Relaxed structures: SnPtSe4

The amount of Al in SnPtSe4 was varied, by putting it in place of one Pt atom in cells of 48 and 24 atoms. In each cell the atoms and the lattice relaxed.

SnPtSe4 (P-3m1), relaxed in BEEF-vdW (VASP):
{"group": "P-3m1", "cell": {"a": 3.836, "c": 24.936}, "sites": [["Pt", "2c", 0, 0, 0.1091], ["Se", "2d", "1/3", "2/3", 0.0575], ["Se", "2d", "1/3", "2/3", 0.298], ["Se", "2d", "1/3", "2/3", 0.5719], ["Se", "2d", "1/3", "2/3", 0.8389], ["Sn", "2c", 0, 0, 0.3631]]}

SnPtSe4 (P-3m1), relaxed in r2SCAN+D3(BJ)+SOC (our DFT code):
{"group": "P-3m1", "cell": {"a": 3.772, "c": 22.965}, "sites": [["Pt", "2c", 0, 0, 0.111], ["Se", "2d", "1/3", "2/3", 0.0559], ["Se", "2d", "1/3", "2/3", 0.2936], ["Se", "2d", "1/3", "2/3", 0.5676], ["Se", "2d", "1/3", "2/3", 0.8331], ["Sn", "2c", 0, 0, 0.3631]]}

SnPtSe4 (P-3m1), relaxed in HSE06+D3(BJ) (our DFT code):
{"group": "P-3m1", "cell": {"a": 3.743, "c": 21.576}, "sites": [["Pt", "2c", 0, 0, 0.1087], ["Se", "2d", "1/3", "2/3", 0.0511], ["Se", "2d", "1/3", "2/3", 0.2873], ["Se", "2d", "1/3", "2/3", 0.5663], ["Se", "2d", "1/3", "2/3", 0.8328], ["Sn", "2c", 0, 0, 0.3606]]}

Al substituting for Pt in SnPtSe4 (P-3m1), 12.5% Al, relaxed in r2SCAN+D3(BJ) (our DFT code):
{"group": "P3m1", "cell": {"a": 7.536, "c": 22.898}, "sites": [["Al", "1a", 0, 0, 0.8882], ["Pt", "1a", 0, 0, 0.1094], ["Pt", "3d", 0.0005, 0.5002, 0.1098], ["Pt", "3d", 0.5001, 0.0002, 0.8913], ["Se", "1b", "1/3", "2/3", 0.1664], ["Se", "1b", "1/3", "2/3", 0.4318], ["Se", "1b", "1/3", "2/3", 0.7064], ["Se", "1b", "1/3", "2/3", 0.9454], ["Se", "1c", "2/3", "1/3", 0.0547], ["Se", "1c", "2/3", "1/3", 0.2925], ["Se", "1c", "2/3", "1/3", 0.568], ["Se", "1c", "2/3", "1/3", 0.8359], ["Se", "3d", 0.166, 0.332, 0.5676], ["Se", "3d", 0.1666, 0.3332, 0.2926], ["Se", "3d", 0.1669, 0.3337, 0.0544], ["Se", "3d", 0.1697, 0.3394, 0.833], ["Se", "3d", 0.3333, 0.1667, 0.1655], ["Se", "3d", 0.3336, 0.1668, 0.4318], ["Se", "3d", 0.3338, 0.1669, 0.7071], ["Se", "3d", 0.3367, 0.1684, 0.9476], ["Sn", "1a", 0, 0, 0.3625], ["Sn", "1a", 0, 0, 0.6377], ["Sn", "3d", 0, 0.5, 0.3623], ["Sn", "3d", 0.0009, 0.5004, 0.6373]]}

Al substituting for Pt in SnPtSe4 (P-3m1), 12.5% Al, relaxed in rVV10 (our DFT code):
{"group": "P3m1", "cell": {"a": 7.741, "c": 22.433}, "sites": [["Al", "1a", 0, 0, 0.8857], ["Pt", "1a", 0, 0, 0.1131], ["Pt", "3d", 0.0004, 0.5002, 0.1135], ["Pt", "3d", 0.5002, 0.0003, 0.8879], ["Se", "1b", "1/3", "2/3", 0.1718], ["Se", "1b", "1/3", "2/3", 0.4352], ["Se", "1b", "1/3", "2/3", 0.7089], ["Se", "1b", "1/3", "2/3", 0.9444], ["Se", "1c", "2/3", "1/3", 0.0563], ["Se", "1c", "2/3", "1/3", 0.2892], ["Se", "1c", "2/3", "1/3", 0.5642], ["Se", "1c", "2/3", "1/3", 0.8306], ["Se", "3d", 0.1657, 0.3314, 0.5637], ["Se", "3d", 0.1665, 0.3329, 0.2894], ["Se", "3d", 0.1669, 0.3339, 0.056], ["Se", "3d", 0.1692, 0.3383, 0.8282], ["Se", "3d", 0.3335, 0.1667, 0.1709], ["Se", "3d", 0.3341, 0.167, 0.4352], ["Se", "3d", 0.3347, 0.1673, 0.7099], ["Se", "3d", 0.3369, 0.1684, 0.9463], ["Sn", "1a", 0, 0, 0.3629], ["Sn", "1a", 0, 0, 0.6372], ["Sn", "3d", 0.0013, 0.5006, 0.6365], ["Sn", "3d", 0.5, 0, 0.3626]]}

Al substituting for Pt in SnPtSe4 (P-3m1), 12.5% Al, relaxed in BEEF-vdW (VASP):
{"group": "P3m1", "cell": {"a": 7.67, "c": 24.512}, "sites": [["Al", "1a", 0, 0, 0.8906], ["Pt", "1a", 0, 0, 0.1045], ["Pt", "3d", 0.0004, 0.5002, 0.1048], ["Pt", "3d", 0.5001, 0.0002, 0.8936], ["Se", "1b", "1/3", "2/3", 0.1584], ["Se", "1b", "1/3", "2/3", 0.4273], ["Se", "1b", "1/3", "2/3", 0.7072], ["Se", "1b", "1/3", "2/3", 0.9446], ["Se", "1c", "2/3", "1/3", 0.0526], ["Se", "1c", "2/3", "1/3", 0.2949], ["Se", "1c", "2/3", "1/3", 0.5751], ["Se", "1c", "2/3", "1/3", 0.8414], ["Se", "3d", 0.1662, 0.3325, 0.5748], ["Se", "3d", 0.1666, 0.3332, 0.2949], ["Se", "3d", 0.1668, 0.3336, 0.0525], ["Se", "3d", 0.1695, 0.3389, 0.8383], ["Se", "3d", 0.3334, 0.1667, 0.7074], ["Se", "3d", 0.3334, 0.1667, 0.1576], ["Se", "3d", 0.3335, 0.1668, 0.4273], ["Se", "3d", 0.3362, 0.1681, 0.9469], ["Sn", "1a", 0, 0, 0.3613], ["Sn", "1a", 0, 0, 0.6411], ["Sn", "3d", 0, 0.5, 0.3612], ["Sn", "3d", 0.0007, 0.5004, 0.6411]]}

Al substituting for Pt in SnPtSe4 (P-3m1), 12.5% Al, relaxed in HSE06+D3(BJ) (VASP):
{"group": "P3m1", "cell": {"a": 7.463, "c": 21.739}, "sites": [["Al", "1a", 0, 0, 0.8887], ["Pt", "1a", 0, 0, 0.1104], ["Pt", "3d", 0.0007, 0.5003, 0.111], ["Pt", "3d", 0.5001, 0.0002, 0.8915], ["Se", "1b", "1/3", "2/3", 0.1697], ["Se", "1b", "1/3", "2/3", 0.4334], ["Se", "1b", "1/3", "2/3", 0.7094], ["Se", "1b", "1/3", "2/3", 0.9481], ["Se", "1c", "2/3", "1/3", 0.0538], ["Se", "1c", "2/3", "1/3", 0.2878], ["Se", "1c", "2/3", "1/3", 0.565], ["Se", "1c", "2/3", "1/3", 0.834], ["Se", "3d", 0.1658, 0.3316, 0.5647], ["Se", "3d", 0.1666, 0.3331, 0.288], ["Se", "3d", 0.167, 0.3341, 0.0532], ["Se", "3d", 0.1694, 0.3388, 0.8311], ["Se", "3d", 0.3331, 0.1665, 0.1686], ["Se", "3d", 0.3338, 0.1669, 0.4334], ["Se", "3d", 0.3345, 0.1673, 0.7104], ["Se", "3d", 0.3367, 0.1683, 0.9501], ["Sn", "1a", 0, 0, 0.361], ["Sn", "1a", 0, 0, 0.6382], ["Sn", "3d", 0.0011, 0.5005, 0.6374], ["Sn", "3d", 0.5, 0, 0.3608]]}

Al substituting for Pt in SnPtSe4 (P-3m1), 25% Al, relaxed in r2SCAN+D3(BJ) (our DFT code) (doubtful):
24
Lattice="1.886 3.2666 0 -3.772 0 0 0 0 45.6398" pbc="T T T"
Se -1.886 1.089 1.284
Pt 0 0 2.548
Se 0 2.178 3.829
Se -1.886 1.089 6.703
Sn 0 0 8.305
Se 0 2.178 9.888
Se -1.886 1.089 12.965
Sn 0 0 14.568
Se 0 2.178 16.156
Se -1.886 1.089 18.964
Al 0 0 20.271
Se 0 2.178 21.655
Se -1.886 1.089 24.065
Pt 0 0 25.348
Se 0 2.178 26.612
Se -1.886 1.089 29.452
Sn 0 0 31.045
Se 0 2.178 32.639
Se -1.886 1.089 35.752
Sn 0 0 37.34
Se 0 2.178 38.937
Se -1.886 1.089 41.841
Pt 0 0 43.123
Se 0 2.178 44.386

Al substituting for Pt in SnPtSe4 (P-3m1), 25% Al, relaxed in rVV10 (our DFT code):
24
Lattice="1.9392 3.3588 0 -3.8784 0 0 0 0 44.548" pbc="T T T"
Se -1.939 1.12 1.227
Pt 0 0 2.508
Se 0 2.239 3.804
Se -1.939 1.12 6.423
Sn 0 0 8.07
Se 0 2.239 9.689
Se -1.939 1.12 12.546
Sn 0 0 14.19
Se 0 2.239 15.823
Se -1.939 1.12 18.424
Al 0 0 19.741
Se 0 2.239 21.131
Se -1.939 1.12 23.535
Pt 0 0 24.837
Se 0 2.239 26.109
Se -1.939 1.12 28.703
Sn 0 0 30.346
Se 0 2.239 31.976
Se -1.939 1.12 34.844
Sn 0 0 36.469
Se 0 2.239 38.113
Se -1.939 1.12 40.732
Pt 0 0 42.029
Se 0 2.239 43.309

Al substituting for Pt in SnPtSe4 (P-3m1), 25% Al, relaxed in BEEF-vdW (VASP):
24
Lattice="1.9172 3.3206 0 -3.8343 0 0 0 0 49.0186" pbc="T T T"
Se -1.917 1.107 1.45
Pt 0 0 2.735
Se 0 2.214 4.033
Se -1.917 1.107 7.381
Sn 0 0 9.009
Se 0 2.214 10.626
Se -1.917 1.107 14.189
Sn 0 0 15.82
Se 0 2.214 17.445
Se -1.917 1.107 20.419
Al 0 0 21.762
Se 0 2.214 23.151
Se -1.917 1.107 25.732
Pt 0 0 27.029
Se 0 2.214 28.319
Se -1.917 1.107 31.623
Sn 0 0 33.246
Se 0 2.214 34.869
Se -1.917 1.107 38.475
Sn 0 0 40.095
Se 0 2.214 41.72
Se -1.917 1.107 45.071
Pt 0 0 46.369
Se 0 2.214 47.655

Al substituting for Pt in SnPtSe4 (P-3m1), 25% Al, relaxed in r2SCAN+D3(BJ)+SOC (our DFT code):
24
Lattice="1.8852 3.2652 0 -3.7703 0 0 0 0 45.7231" pbc="T T T"
Se -1.885 1.088 1.291
Pt 0 0 2.557
Se 0 2.177 3.84
Se -1.885 1.088 6.722
Sn 0 0 8.324
Se 0 2.177 9.908
Se -1.885 1.088 12.991
Sn 0 0 14.595
Se 0 2.177 16.184
Se -1.885 1.088 18.995
Al 0 0 20.304
Se 0 2.177 21.693
Se -1.885 1.088 24.109
Pt 0 0 25.395
Se 0 2.177 26.661
Se -1.885 1.088 29.517
Sn 0 0 31.11
Se 0 2.177 32.705
Se -1.885 1.088 35.813
Sn 0 0 37.402
Se 0 2.177 38.999
Se -1.885 1.088 41.909
Pt 0 0 43.192
Se 0 2.177 44.459
